Computed properties of Mg2AuAgCd2 (P-6m2)

This crystal was built from Li2AuAgZn2 (P-6m2; itself made from LiAuSn by substitution) by replacing Li by Mg, then replacing Zn by Cd.

How was it computed?
VASP relaxed the cell in PBE, with PBE PAW potentials (Mg, Ag, Cd, Au), a 450 eV cutoff, Gaussian smearing of 0.1 eV. A copy was also relaxed with the machine-learned potential MACE-MPA-0.

Computing times, on virtual CPUs of a shared server
Method | k-points | One run
PBE (VASP) | 10×10×7 | 82 s on 1 CPU
MACE-MPA-0 | n/a | under 1 s on 1 CPU
One run is the wall time to compute the 6-atom cell from scratch, at fixed geometry with those k-points, plus any analysis of its bands, orbitals and charges, which differs between methods.

A machine-learned potential finds that this structure, once disturbed, distorts and gains at least 30 meV per atom. The density of states is a broadened average over interpolated bands, and can be 20% or more from the value at the Fermi level itself. The k-mesh alone can make changes of about 3% in the density of states, so its trend here is hardly resolved.

Where are the atoms?
The crystal is hexagonal (P-6m2). Its primitive cell in extended XYZ format, in Å:
6
Lattice="4.801 0 0 -2.4005 4.1578 0 0 0 6.0369" pbc="T T T"
Mg 2.401 1.386 4.516
Mg 2.401 1.386 1.521
Cd 0 2.772 0
Cd 0 0 3.018
Ag 0 0 0
Au 0 2.772 3.018

What does the calculation predict?
Property | PBE | MACE-MPA-0
Formation energy (eV/atom) | −0.222 | −0.214
Volume per atom (Å³) | 20.08 | 20.03
Density of states within 0.4 eV of E_F (states/eV per atom) | 0.28 | n/a

It has no band gap in PBE.

What is known of its stability?
At 0 K, MACE-MPA-0 finds almost no stiffness against one strain.